Relaxed structures from a DFT study of Rh on Ge's site in Ge (Fd-3m)

They can include metastable forms and reference structures, such as a clean host or a free molecule. Learned potentials proposed many of the starting structures, and made any amorphous part.

A periodic cell (Ge53Rh, charge -1), relaxed in r2SCAN:
54
Lattice="8.5147 -8.5147 0 8.5147 0 8.5147 0 -8.5147 8.5147" pbc="T T T"
Ge 7.926 -6.518 1.947
Ge 2.001 -0.581 1.946
Ge 4.969 -3.545 2.102
Ge 9.246 -10.601 3.471
Ge 6.425 -7.781 3.474
Ge 3.557 -4.958 3.537
Ge 7.808 -9.22 4.91
Ge 4.989 -6.386 4.931
Ge 10.643 -6.387 4.922
Ge 7.81 -3.554 4.946
Ge 2.124 -3.533 4.934
Ge 4.953 -0.709 4.941
Ge 9.294 -13.476 6.442
Ge 6.41 -10.623 6.366
Ge 12.057 -10.643 6.371
Ge 9.224 -7.805 6.36
Ge 3.57 -7.732 6.435
Ge 6.39 -4.97 6.371
Ge 7.824 -12.041 7.788
Ge 4.993 -9.209 7.785
Ge 10.639 -9.221 7.79
Ge 7.809 -6.389 7.791
Ge 13.46 -6.396 7.789
Ge 4.958 -3.557 7.768
Ge 10.63 -3.564 7.791
Ge 2.227 -6.313 7.99
Ge 7.701 -0.788 8.04
Rh 9.223 -16.319 8.958
Ge 6.408 -13.5 9.17
Ge 3.531 -10.619 9.17
Ge 9.235 -10.633 9.24
Ge 6.397 -7.794 9.24
Ge 12.053 -7.813 9.236
Ge 9.217 -4.975 9.238
Ge 12.149 -13.394 9.265
Ge 14.794 -10.749 9.272
Ge 10.664 -12.036 10.668
Ge 7.82 -9.208 10.658
Ge 13.452 -9.244 10.667
Ge 4.992 -6.365 10.667
Ge 10.632 -6.398 10.656
Ge 7.784 -3.577 10.668
Ge 12.022 -16.337 11.993
Ge 9.209 -13.524 11.992
Ge 14.926 -13.509 12.137
Ge 6.382 -10.648 12.053
Ge 12.036 -10.616 12.137
Ge 9.227 -7.803 12.122
Ge 13.483 -12.061 13.498
Ge 10.632 -9.199 13.579
Ge 7.825 -6.403 13.579
Ge 12.046 -13.495 14.885
Ge 14.897 -16.38 14.961
Ge 9.167 -10.63 14.969

A periodic cell (Ge53Rh, charge +1), relaxed in r2SCAN:
54
Lattice="8.5147 -8.5147 0 8.5147 0 8.5147 0 -8.5147 8.5147" pbc="T T T"
Ge 7.801 -6.379 2.111
Ge 2.137 -0.714 2.111
Ge 4.967 -3.548 2.161
Ge 9.207 -10.649 3.541
Ge 6.379 -7.818 3.541
Ge 3.538 -4.976 3.551
Ge 7.809 -9.218 4.959
Ge 4.952 -6.376 4.982
Ge 10.643 -6.389 4.96
Ge 2.141 -3.563 4.984
Ge 7.791 -3.535 4.981
Ge 4.98 -0.721 4.981
Ge 9.189 -13.492 6.395
Ge 6.388 -10.639 6.364
Ge 12.058 -10.636 6.391
Ge 3.534 -7.834 6.395
Ge 9.225 -7.802 6.381
Ge 6.391 -4.974 6.39
Ge 7.803 -12.04 7.795
Ge 4.987 -9.225 7.794
Ge 10.639 -9.217 7.797
Ge 7.812 -6.389 7.798
Ge 13.464 -6.382 7.796
Ge 10.648 -3.567 7.796
Ge 4.966 -3.548 7.783
Ge 2.059 -6.454 7.863
Ge 7.87 -0.646 7.853
Ge 6.374 -13.464 9.184
Ge 12.052 -13.491 9.21
Ge 3.565 -10.656 9.183
Ge 9.226 -10.634 9.224
Ge 14.912 -10.633 9.21
Ge 6.394 -7.804 9.224
Ge 12.058 -7.804 9.225
Ge 9.225 -4.971 9.225
Rh 9.221 -16.324 9.305
Ge 10.649 -12.055 10.622
Ge 7.811 -9.219 10.637
Ge 13.48 -9.227 10.623
Ge 4.972 -6.381 10.622
Ge 10.639 -6.39 10.636
Ge 7.802 -3.551 10.624
Ge 14.894 -13.472 12.05
Ge 12.072 -10.648 12.049
Ge 12.074 -16.301 12.054
Ge 9.249 -13.472 12.054
Ge 6.396 -10.633 12.064
Ge 9.225 -7.803 12.062
Ge 13.482 -12.061 13.468
Ge 10.65 -9.227 13.458
Ge 7.8 -6.38 13.458
Ge 14.913 -16.286 14.905
Ge 12.064 -13.481 14.88
Ge 9.263 -10.633 14.903

A periodic cell (Ge53Rh, charge -3), relaxed in r2SCAN:
54
Lattice="8.5147 -8.5147 0 8.5147 0 8.5147 0 -8.5147 8.5147" pbc="T T T"
Ge 7.973 -6.61 2.103
Ge 4.955 -3.56 2.075
Ge 1.942 -0.508 2.112
Ge 9.248 -10.603 3.546
Ge 6.406 -7.788 3.555
Ge 3.553 -4.958 3.561
Ge 7.801 -3.566 4.947
Ge 4.952 -0.721 4.95
Ge 7.781 -9.248 4.969
Ge 4.96 -6.397 4.959
Ge 10.653 -6.375 4.974
Ge 2.109 -3.553 4.957
Ge 9.292 -13.497 6.412
Ge 6.377 -10.658 6.42
Ge 12.073 -10.676 6.398
Ge 9.215 -7.812 6.393
Ge 3.544 -7.745 6.401
Ge 6.355 -4.954 6.399
Ge 7.811 -12.106 7.806
Ge 4.934 -9.22 7.801
Ge 10.642 -9.242 7.81
Ge 7.789 -6.384 7.81
Ge 13.496 -6.41 7.797
Ge 10.617 -3.52 7.802
Ge 2.09 -6.451 7.884
Ge 4.959 -3.555 7.857
Ge 7.827 -0.657 7.878
Rh 9.219 -16.333 9.121
Ge 12.043 -13.511 9.177
Ge 9.22 -10.67 9.245
Ge 14.908 -10.624 9.177
Ge 6.364 -7.809 9.245
Ge 12.066 -7.816 9.246
Ge 9.211 -4.955 9.245
Ge 6.461 -13.585 9.259
Ge 3.452 -10.56 9.261
Ge 10.643 -12.116 10.65
Ge 7.791 -3.506 10.649
Ge 7.796 -9.235 10.656
Ge 13.505 -9.241 10.653
Ge 4.93 -6.382 10.656
Ge 10.632 -6.392 10.658
Ge 12.026 -16.347 12.073
Ge 9.187 -13.542 12.057
Ge 14.909 -13.489 12.07
Ge 6.359 -10.674 12.069
Ge 12.042 -10.646 12.068
Ge 9.214 -7.814 12.103
Ge 13.474 -12.068 13.484
Ge 10.636 -9.238 13.529
Ge 7.795 -6.39 13.531
Ge 14.88 -16.4 14.908
Ge 12.057 -13.479 14.936
Ge 9.137 -10.65 14.919

A periodic cell (Ge53Rh, charge -2, atomic moments summing to 0.6 μB), relaxed in r2SCAN:
54
Lattice="8.5147 -8.5147 0 8.5147 0 8.5147 0 -8.5147 8.5147" pbc="T T T"
Ge 7.951 -6.573 2.004
Ge 1.956 -0.545 2.003
Ge 4.959 -3.556 2.097
Ge 9.245 -10.6 3.503
Ge 6.418 -7.786 3.508
Ge 3.55 -4.962 3.554
Ge 7.792 -9.236 4.939
Ge 4.974 -6.398 4.944
Ge 10.641 -6.389 4.946
Ge 7.804 -3.568 4.947
Ge 2.111 -3.542 4.945
Ge 4.943 -0.715 4.945
Ge 9.298 -13.484 6.436
Ge 12.059 -10.66 6.388
Ge 6.392 -10.641 6.397
Ge 9.215 -7.814 6.381
Ge 3.557 -7.734 6.429
Ge 6.37 -4.968 6.387
Ge 7.816 -12.074 7.802
Ge 4.962 -9.217 7.8
Ge 10.636 -9.235 7.805
Ge 7.794 -6.393 7.805
Ge 13.467 -6.408 7.801
Ge 4.955 -3.559 7.811
Ge 10.617 -3.554 7.804
Ge 2.181 -6.357 7.944
Ge 7.734 -0.753 7.97
Rh 9.216 -16.325 9
Ge 6.428 -13.545 9.215
Ge 12.107 -13.44 9.245
Ge 14.832 -10.707 9.248
Ge 3.488 -10.598 9.216
Ge 12.051 -7.82 9.25
Ge 9.223 -10.652 9.25
Ge 6.38 -7.807 9.25
Ge 9.209 -4.977 9.25
Ge 10.648 -12.072 10.672
Ge 7.807 -9.224 10.669
Ge 13.465 -9.25 10.674
Ge 4.963 -6.38 10.672
Ge 10.624 -6.405 10.67
Ge 7.782 -3.557 10.672
Ge 12.008 -16.352 12.025
Ge 9.19 -13.545 12.02
Ge 14.917 -13.512 12.122
Ge 6.367 -10.663 12.068
Ge 12.027 -10.631 12.124
Ge 9.215 -7.814 12.133
Ge 13.474 -12.07 13.501
Ge 10.624 -9.22 13.582
Ge 7.808 -6.406 13.58
Ge 14.875 -16.4 14.948
Ge 12.042 -13.496 14.913
Ge 9.14 -10.653 14.958

A periodic cell (Ge53Rh, atomic moments summing to 0.6 μB), relaxed in r2SCAN:
54
Lattice="8.5147 -8.5147 0 8.5147 0 8.5147 0 -8.5147 8.5147" pbc="T T T"
Ge 7.849 -6.444 2.056
Ge 4.968 -3.547 2.14
Ge 2.073 -0.662 2.055
Ge 9.222 -10.634 3.519
Ge 6.392 -7.802 3.521
Ge 3.543 -4.969 3.549
Ge 7.807 -9.221 4.941
Ge 10.643 -6.388 4.944
Ge 4.965 -6.382 4.963
Ge 2.131 -3.551 4.966
Ge 7.802 -3.543 4.969
Ge 4.968 -0.714 4.968
Ge 9.236 -13.488 6.412
Ge 6.396 -10.635 6.37
Ge 12.06 -10.642 6.384
Ge 3.547 -7.789 6.408
Ge 9.225 -7.804 6.374
Ge 6.387 -4.969 6.383
Ge 7.813 -12.048 7.793
Ge 4.984 -9.218 7.79
Ge 10.641 -9.221 7.794
Ge 7.808 -6.388 7.793
Ge 13.463 -6.386 7.792
Ge 10.642 -3.564 7.795
Ge 4.967 -3.548 7.788
Ge 2.14 -6.386 7.906
Ge 7.797 -0.707 7.925
Rh 9.226 -16.317 9.171
Ge 6.388 -13.483 9.185
Ge 12.092 -13.452 9.22
Ge 14.869 -10.674 9.226
Ge 3.548 -10.639 9.185
Ge 9.228 -10.635 9.23
Ge 6.393 -7.801 9.229
Ge 12.056 -7.807 9.228
Ge 9.222 -4.973 9.228
Ge 10.655 -12.053 10.635
Ge 7.812 -9.216 10.645
Ge 13.473 -9.232 10.638
Ge 4.976 -6.375 10.635
Ge 10.636 -6.393 10.644
Ge 7.796 -3.557 10.637
Ge 12.054 -16.316 12.03
Ge 9.232 -13.493 12.029
Ge 14.906 -13.485 12.077
Ge 6.392 -10.638 12.065
Ge 12.058 -10.637 12.076
Ge 9.225 -7.805 12.085
Ge 13.484 -12.059 13.476
Ge 10.646 -9.217 13.504
Ge 7.81 -6.387 13.504
Ge 14.908 -16.321 14.926
Ge 12.058 -13.484 14.88
Ge 9.226 -10.63 14.931

A periodic cell (Ge127Rh, charge -1), relaxed in r2SCAN:
128
Lattice="11.353 -11.353 0 11.353 0 11.353 0 -11.353 11.353" pbc="T T T"
Ge 10.775 -9.373 1.967
Ge 1.989 -0.568 1.966
Ge 7.826 -6.402 2.121
Ge 4.952 -3.525 2.122
Ge 12.075 -13.43 3.486
Ge 9.268 -10.631 3.489
Ge 6.392 -7.803 3.545
Ge 3.549 -4.96 3.545
Ge 10.638 -12.067 4.939
Ge 7.825 -9.234 4.934
Ge 13.489 -9.218 4.943
Ge 10.656 -6.406 4.933
Ge 2.117 -3.527 4.933
Ge 4.946 -0.697 4.934
Ge 4.969 -6.383 4.963
Ge 7.807 -3.546 4.965
Ge 12.073 -16.311 6.386
Ge 9.233 -13.473 6.388
Ge 14.895 -13.477 6.365
Ge 6.398 -10.631 6.383
Ge 12.062 -10.643 6.362
Ge 3.554 -7.798 6.396
Ge 9.229 -7.809 6.365
Ge 6.387 -4.965 6.384
Ge 10.649 -14.898 7.802
Ge 7.81 -12.056 7.801
Ge 13.479 -12.059 7.789
Ge 4.974 -9.219 7.811
Ge 10.648 -9.225 7.789
Ge 16.317 -9.227 7.803
Ge 2.133 -6.387 7.818
Ge 7.813 -6.393 7.788
Ge 13.479 -6.388 7.804
Ge 4.959 -3.54 7.788
Ge 10.642 -3.54 7.824
Ge 7.805 -0.712 7.818
Ge 9.234 -16.314 9.231
Ge 14.908 -16.31 9.227
Ge 6.395 -13.475 9.229
Ge 12.069 -13.476 9.225
Ge 17.728 -13.489 9.226
Ge 9.231 -10.637 9.224
Ge 14.896 -10.648 9.225
Ge 6.397 -7.798 9.227
Ge 12.057 -7.808 9.225
Ge 9.217 -4.976 9.226
Ge 12.121 -19.175 9.296
Ge 3.546 -10.585 9.286
Ge 10.655 -17.738 10.641
Ge 7.815 -14.892 10.649
Ge 13.482 -14.897 10.647
Ge 4.975 -12.054 10.639
Ge 10.647 -12.06 10.644
Ge 16.318 -12.061 10.647
Ge 7.81 -9.223 10.647
Ge 13.479 -9.226 10.643
Ge 19.152 -9.23 10.64
Ge 10.645 -6.386 10.648
Ge 16.311 -6.392 10.649
Ge 5.015 -6.339 10.637
Ge 7.754 -3.598 10.636
Ge 13.474 -3.547 10.642
Ge 2.227 -9.148 10.826
Ge 10.545 -0.785 10.858
Rh 12.063 -21.994 11.808
Ge 9.263 -19.199 12.045
Ge 3.511 -13.44 12.046
Ge 15.009 -19.052 12.084
Ge 6.386 -16.319 12.052
Ge 12.071 -16.321 12.076
Ge 17.738 -16.32 12.077
Ge 20.462 -13.595 12.093
Ge 9.232 -13.475 12.079
Ge 14.898 -13.478 12.072
Ge 6.386 -10.635 12.075
Ge 12.063 -10.643 12.072
Ge 17.74 -10.649 12.076
Ge 9.229 -7.807 12.072
Ge 14.893 -7.811 12.078
Ge 12.057 -4.964 12.076
Ge 13.501 -17.73 13.498
Ge 10.654 -14.897 13.489
Ge 16.317 -14.898 13.491
Ge 7.809 -12.053 13.489
Ge 13.48 -12.06 13.494
Ge 19.144 -12.08 13.503
Ge 4.979 -9.205 13.499
Ge 10.646 -9.225 13.494
Ge 16.317 -9.231 13.489
Ge 7.809 -6.388 13.491
Ge 13.474 -6.387 13.489
Ge 10.627 -3.559 13.502
Ge 14.852 -22.004 14.839
Ge 12.055 -19.212 14.836
Ge 17.756 -19.158 14.93
Ge 9.226 -16.323 14.899
Ge 14.9 -16.304 14.93
Ge 20.578 -16.336 14.932
Ge 6.384 -13.479 14.901
Ge 12.063 -13.477 14.924
Ge 17.72 -13.481 14.932
Ge 9.23 -10.643 14.924
Ge 14.896 -10.642 14.924
Ge 12.063 -7.808 14.924
Ge 16.323 -17.736 16.334
Ge 19.157 -14.901 16.336
Ge 10.651 -12.054 16.345
Ge 13.475 -9.23 16.346
Ge 13.484 -14.885 16.352
Ge 16.306 -12.062 16.352
Ge 7.821 -9.222 16.351
Ge 10.642 -6.4 16.352
Ge 17.73 -22.003 17.739
Ge 14.895 -19.163 17.741
Ge 12.056 -16.327 17.741
Ge 20.598 -19.179 17.8
Ge 17.74 -16.319 17.76
Ge 9.221 -13.484 17.751
Ge 14.88 -13.459 17.8
Ge 12.063 -10.643 17.791
Ge 19.161 -17.74 19.176
Ge 16.318 -14.898 19.175
Ge 13.468 -12.041 19.244
Ge 10.662 -9.24 19.244
Ge 17.73 -19.162 20.583
Ge 14.894 -16.324 20.585
Ge 20.59 -22.047 20.65
Ge 12.011 -13.453 20.66

A periodic cell (Ge127Rh, charge -2, atomic moments summing to 0.6 μB), relaxed in r2SCAN:
128
Lattice="11.353 -11.353 0 11.353 0 11.353 0 -11.353 11.353" pbc="T T T"
Ge 10.8 -9.404 2.017
Ge 1.965 -0.532 2.018
Ge 7.834 -6.414 2.107
Ge 4.939 -3.518 2.108
Ge 12.083 -13.432 3.503
Ge 9.261 -10.624 3.511
Ge 6.394 -7.803 3.544
Ge 3.548 -4.957 3.544
Ge 10.634 -12.071 4.944
Ge 7.818 -9.234 4.939
Ge 13.493 -9.214 4.948
Ge 10.656 -6.403 4.935
Ge 2.117 -3.529 4.937
Ge 4.954 -0.698 4.939
Ge 4.969 -6.382 4.957
Ge 7.803 -3.551 4.956
Ge 12.077 -16.306 6.378
Ge 9.23 -13.476 6.391
Ge 14.899 -13.48 6.369
Ge 6.401 -10.627 6.378
Ge 12.062 -10.643 6.363
Ge 3.555 -7.796 6.39
Ge 9.225 -7.807 6.369
Ge 6.386 -4.966 6.387
Ge 10.646 -14.904 7.798
Ge 7.803 -12.059 7.798
Ge 13.479 -12.059 7.79
Ge 4.975 -9.224 7.796
Ge 10.647 -9.226 7.791
Ge 16.321 -9.225 7.799
Ge 2.126 -6.382 7.801
Ge 7.812 -6.393 7.796
Ge 13.48 -6.38 7.801
Ge 4.959 -3.541 7.797
Ge 10.646 -3.546 7.804
Ge 7.8 -0.708 7.798
Ge 9.237 -16.323 9.234
Ge 14.907 -16.32 9.224
Ge 6.386 -13.47 9.233
Ge 12.067 -13.481 9.222
Ge 17.736 -13.487 9.224
Ge 9.226 -10.639 9.223
Ge 14.9 -10.647 9.223
Ge 6.388 -7.799 9.224
Ge 12.058 -7.804 9.223
Ge 9.218 -4.967 9.223
Ge 12.128 -19.169 9.268
Ge 3.548 -10.579 9.257
Ge 10.659 -17.757 10.638
Ge 7.813 -14.895 10.641
Ge 13.48 -14.904 10.645
Ge 10.646 -12.06 10.641
Ge 16.323 -12.059 10.646
Ge 4.953 -12.048 10.635
Ge 7.803 -9.225 10.645
Ge 13.481 -9.224 10.641
Ge 19.17 -9.235 10.634
Ge 4.998 -6.356 10.644
Ge 10.646 -6.38 10.646
Ge 16.315 -6.388 10.64
Ge 7.774 -3.578 10.643
Ge 13.469 -3.527 10.639
Ge 2.185 -9.187 10.76
Ge 10.588 -0.739 10.782
Rh 12.066 -21.991 11.851
Ge 9.293 -19.231 12.062
Ge 14.966 -19.098 12.05
Ge 6.386 -16.318 12.053
Ge 12.069 -16.333 12.072
Ge 17.739 -16.319 12.056
Ge 9.23 -13.477 12.074
Ge 14.903 -13.484 12.067
Ge 20.511 -13.544 12.056
Ge 3.479 -13.407 12.065
Ge 6.375 -10.638 12.072
Ge 12.063 -10.642 12.071
Ge 17.751 -10.648 12.072
Ge 9.223 -7.801 12.067
Ge 14.897 -7.807 12.073
Ge 12.057 -4.952 12.073
Ge 13.496 -17.753 13.488
Ge 10.653 -14.903 13.483
Ge 16.324 -14.906 13.485
Ge 7.805 -12.054 13.483
Ge 13.484 -12.064 13.488
Ge 19.167 -12.075 13.492
Ge 4.959 -9.21 13.49
Ge 10.642 -9.222 13.488
Ge 16.321 -9.231 13.483
Ge 7.802 -6.379 13.485
Ge 13.473 -6.383 13.483
Ge 10.63 -3.533 13.491
Ge 14.861 -22.012 14.863
Ge 12.045 -19.21 14.855
Ge 17.747 -19.162 14.913
Ge 9.224 -16.329 14.896
Ge 14.896 -16.316 14.912
Ge 20.582 -16.323 14.913
Ge 6.379 -13.483 14.897
Ge 12.063 -13.481 14.917
Ge 17.73 -13.476 14.913
Ge 9.226 -10.643 14.918
Ge 14.9 -10.643 14.917
Ge 12.061 -7.804 14.918
Ge 16.322 -17.739 16.327
Ge 13.486 -14.895 16.34
Ge 19.158 -14.898 16.326
Ge 10.649 -12.057 16.338
Ge 16.315 -12.064 16.342
Ge 7.812 -9.221 16.341
Ge 13.476 -9.229 16.337
Ge 10.64 -6.389 16.341
Ge 17.726 -22.008 17.733
Ge 14.895 -19.161 17.745
Ge 12.051 -16.331 17.733
Ge 9.216 -13.49 17.743
Ge 20.598 -19.177 17.783
Ge 17.739 -16.319 17.751
Ge 14.881 -13.461 17.782
Ge 12.063 -10.643 17.782
Ge 19.162 -17.74 19.168
Ge 16.318 -14.897 19.168
Ge 13.47 -12.047 19.229
Ge 10.658 -9.237 19.23
Ge 20.581 -22.057 20.616
Ge 17.739 -19.167 20.584
Ge 14.889 -16.314 20.588
Ge 11.999 -13.461 20.628

A periodic cell (Ge127Rh, atomic moments summing to 0.6 μB), relaxed in r2SCAN:
128
Lattice="11.353 -11.353 0 11.353 0 11.353 0 -11.353 11.353" pbc="T T T"
Ge 10.706 -9.303 2.047
Ge 2.053 -0.644 2.047
Ge 7.816 -6.395 2.128
Ge 4.958 -3.537 2.128
Ge 12.06 -13.463 3.517
Ge 9.24 -10.644 3.519
Ge 6.386 -7.805 3.543
Ge 3.548 -4.967 3.543
Ge 10.645 -6.393 4.948
Ge 4.96 -0.708 4.95
Ge 10.641 -12.064 4.952
Ge 7.81 -9.224 4.952
Ge 13.484 -9.223 4.954
Ge 4.967 -6.387 4.963
Ge 2.129 -3.543 4.951
Ge 7.806 -3.547 4.963
Ge 12.061 -16.318 6.381
Ge 9.225 -13.479 6.379
Ge 14.9 -13.481 6.374
Ge 6.387 -10.64 6.381
Ge 12.062 -10.644 6.374
Ge 3.55 -7.802 6.39
Ge 9.225 -7.805 6.373
Ge 6.387 -4.966 6.379
Ge 10.644 -14.899 7.795
Ge 7.807 -12.06 7.794
Ge 13.482 -12.062 7.79
Ge 4.966 -9.22 7.807
Ge 10.643 -9.224 7.79
Ge 16.318 -9.224 7.794
Ge 2.132 -6.388 7.809
Ge 7.806 -6.387 7.794
Ge 13.483 -6.388 7.796
Ge 4.967 -3.547 7.793
Ge 10.641 -3.538 7.812
Ge 7.811 -0.713 7.81
Ge 9.227 -16.315 9.22
Ge 14.905 -16.317 9.222
Ge 6.393 -13.478 9.22
Ge 12.064 -13.479 9.216
Ge 17.738 -13.486 9.222
Ge 3.541 -10.627 9.248
Ge 9.227 -10.641 9.217
Ge 14.899 -10.644 9.216
Ge 6.388 -7.801 9.222
Ge 12.061 -7.807 9.216
Ge 9.222 -4.968 9.221
Ge 12.077 -19.169 9.251
Ge 10.649 -17.734 10.635
Ge 7.812 -14.895 10.64
Ge 13.482 -14.898 10.634
Ge 4.974 -12.057 10.634
Ge 10.646 -12.06 10.634
Ge 16.318 -12.062 10.632
Ge 7.808 -9.224 10.634
Ge 13.481 -9.224 10.632
Ge 19.148 -9.225 10.634
Ge 4.985 -6.367 10.635
Ge 10.645 -6.386 10.633
Ge 16.316 -6.39 10.639
Ge 7.788 -3.566 10.635
Ge 13.481 -3.556 10.634
Ge 2.142 -9.218 10.733
Ge 10.634 -0.711 10.755
Rh 12.067 -21.992 11.986
Ge 9.243 -19.179 12.038
Ge 6.386 -16.32 12.046
Ge 3.528 -13.461 12.037
Ge 14.938 -19.122 12.058
Ge 12.069 -16.319 12.063
Ge 17.739 -16.319 12.057
Ge 9.23 -13.477 12.064
Ge 14.901 -13.48 12.059
Ge 20.539 -13.518 12.065
Ge 6.388 -10.637 12.064
Ge 12.064 -10.642 12.06
Ge 17.737 -10.649 12.064
Ge 9.226 -7.805 12.058
Ge 14.896 -7.809 12.064
Ge 12.058 -4.967 12.064
Ge 13.493 -17.735 13.478
Ge 10.648 -14.899 13.476
Ge 16.32 -14.9 13.474
Ge 7.807 -12.059 13.477
Ge 13.483 -12.061 13.477
Ge 19.152 -12.072 13.482
Ge 4.972 -9.213 13.479
Ge 10.645 -9.224 13.477
Ge 16.319 -9.226 13.477
Ge 7.806 -6.386 13.473
Ge 13.479 -6.387 13.477
Ge 10.633 -3.553 13.481
Ge 14.878 -21.993 14.865
Ge 12.068 -19.185 14.863
Ge 17.747 -19.155 14.905
Ge 9.226 -16.319 14.896
Ge 14.903 -16.312 14.905
Ge 20.575 -16.329 14.906
Ge 6.387 -13.481 14.896
Ge 12.062 -13.478 14.903
Ge 17.729 -13.482 14.906
Ge 9.228 -10.644 14.903
Ge 14.898 -10.642 14.904
Ge 12.064 -7.808 14.904
Ge 16.323 -17.736 16.316
Ge 13.481 -14.892 16.321
Ge 19.158 -14.9 16.314
Ge 10.648 -12.058 16.323
Ge 16.313 -12.06 16.324
Ge 7.814 -9.224 16.321
Ge 13.48 -9.225 16.325
Ge 10.644 -6.394 16.322
Ge 17.739 -21.994 17.734
Ge 14.901 -19.158 17.731
Ge 12.067 -16.32 17.736
Ge 17.741 -16.318 17.74
Ge 9.225 -13.481 17.739
Ge 20.582 -19.163 17.754
Ge 14.896 -13.476 17.754
Ge 12.064 -10.643 17.754
Ge 19.16 -17.737 19.157
Ge 16.323 -14.898 19.158
Ge 13.479 -12.055 19.182
Ge 10.65 -9.228 19.181
Ge 20.592 -22.004 20.609
Ge 17.733 -19.157 20.569
Ge 14.903 -16.325 20.57
Ge 12.056 -13.462 20.613

A periodic cell (Ge127Rh, charge -1), relaxed in r2SCAN:
128
Lattice="11.353 -11.353 0 11.353 0 11.353 0 -11.353 11.353" pbc="T T T"
Ge 2.039 -0.615 2.039
Ge 10.708 -9.288 2.102
Ge 7.809 -6.388 2.135
Ge 4.956 -3.536 2.127
Ge 12.07 -13.454 3.523
Ge 9.231 -10.635 3.544
Ge 3.546 -4.958 3.549
Ge 6.387 -7.8 3.556
Ge 10.642 -12.064 4.961
Ge 7.81 -9.223 4.971
Ge 13.485 -9.221 4.96
Ge 4.967 -6.375 4.97
Ge 10.646 -6.387 4.972
Ge 2.124 -3.532 4.958
Ge 7.803 -3.542 4.965
Ge 4.955 -0.704 4.957
Ge 12.065 -16.313 6.388
Ge 9.231 -13.482 6.39
Ge 14.897 -13.475 6.382
Ge 6.392 -10.642 6.39
Ge 12.063 -10.641 6.38
Ge 3.553 -7.797 6.392
Ge 9.226 -7.803 6.387
Ge 6.387 -4.958 6.389
Ge 10.647 -14.903 7.815
Ge 7.81 -12.064 7.811
Ge 13.48 -12.058 7.808
Ge 4.977 -9.221 7.806
Ge 10.647 -9.225 7.808
Ge 16.321 -9.226 7.816
Ge 2.132 -6.381 7.812
Ge 7.81 -6.382 7.806
Ge 13.483 -6.389 7.813
Ge 10.644 -3.555 7.807
Ge 4.965 -3.539 7.804
Ge 7.803 -0.709 7.81
Ge 9.232 -16.329 9.235
Ge 14.905 -16.314 9.225
Ge 6.39 -13.482 9.233
Ge 12.067 -13.48 9.231
Ge 17.737 -13.479 9.227
Ge 3.547 -10.631 9.234
Ge 9.225 -10.638 9.23
Ge 14.9 -10.645 9.233
Ge 6.39 -7.799 9.225
Ge 12.059 -7.803 9.232
Ge 9.223 -4.963 9.228
Ge 12.086 -19.177 9.251
Ge 4.959 -12.066 10.645
Ge 4.969 -6.386 10.645
Ge 7.803 -3.547 10.646
Ge 13.487 -3.539 10.646
Ge 10.646 -17.759 10.653
Ge 7.809 -14.907 10.651
Ge 13.484 -14.904 10.654
Ge 10.644 -12.063 10.651
Ge 16.323 -12.062 10.656
Ge 2.103 -9.286 10.704
Ge 7.804 -9.222 10.652
Ge 13.483 -9.222 10.654
Ge 19.177 -9.226 10.653
Ge 10.642 -6.382 10.654
Ge 16.326 -6.386 10.653
Ge 10.706 -0.682 10.701
Rh 12.032 -21.964 12.036
Ge 9.246 -19.18 12.092
Ge 14.892 -19.169 12.055
Ge 6.386 -16.317 12.073
Ge 12.063 -16.33 12.065
Ge 17.737 -16.319 12.067
Ge 3.523 -13.455 12.078
Ge 9.224 -13.482 12.07
Ge 14.903 -13.484 12.071
Ge 20.588 -13.471 12.053
Ge 6.377 -10.64 12.064
Ge 12.062 -10.643 12.07
Ge 17.748 -10.641 12.068
Ge 9.222 -7.802 12.07
Ge 14.901 -7.802 12.073
Ge 12.061 -4.955 12.065
Ge 13.486 -17.749 13.487
Ge 10.647 -14.906 13.487
Ge 16.323 -14.904 13.492
Ge 7.803 -12.057 13.485
Ge 13.483 -12.064 13.491
Ge 19.167 -12.066 13.487
Ge 4.961 -9.218 13.489
Ge 10.643 -9.223 13.491
Ge 16.324 -9.224 13.49
Ge 7.803 -6.382 13.491
Ge 13.478 -6.38 13.487
Ge 10.638 -3.538 13.489
Ge 14.878 -22.002 14.876
Ge 12.053 -19.164 14.897
Ge 17.741 -19.16 14.91
Ge 9.223 -16.322 14.907
Ge 14.898 -16.321 14.908
Ge 20.58 -16.32 14.909
Ge 6.38 -13.477 14.899
Ge 12.06 -13.482 14.908
Ge 17.74 -13.479 14.909
Ge 9.224 -10.644 14.909
Ge 14.901 -10.641 14.908
Ge 12.064 -7.804 14.909
Ge 16.321 -17.74 16.328
Ge 13.481 -14.901 16.331
Ge 19.16 -14.902 16.329
Ge 10.644 -12.064 16.333
Ge 16.321 -12.061 16.332
Ge 7.808 -9.225 16.334
Ge 13.484 -9.223 16.333
Ge 10.645 -6.387 16.333
Ge 17.732 -21.997 17.741
Ge 14.901 -19.162 17.745
Ge 12.063 -16.323 17.744
Ge 17.74 -16.321 17.749
Ge 9.22 -13.485 17.747
Ge 20.585 -19.165 17.756
Ge 14.898 -13.479 17.752
Ge 12.062 -10.641 17.753
Ge 19.161 -17.743 19.168
Ge 16.322 -14.901 19.169
Ge 13.481 -12.06 19.179
Ge 10.649 -9.229 19.187
Ge 20.596 -22.018 20.604
Ge 17.746 -19.163 20.589
Ge 14.903 -16.322 20.586
Ge 12.052 -13.48 20.588
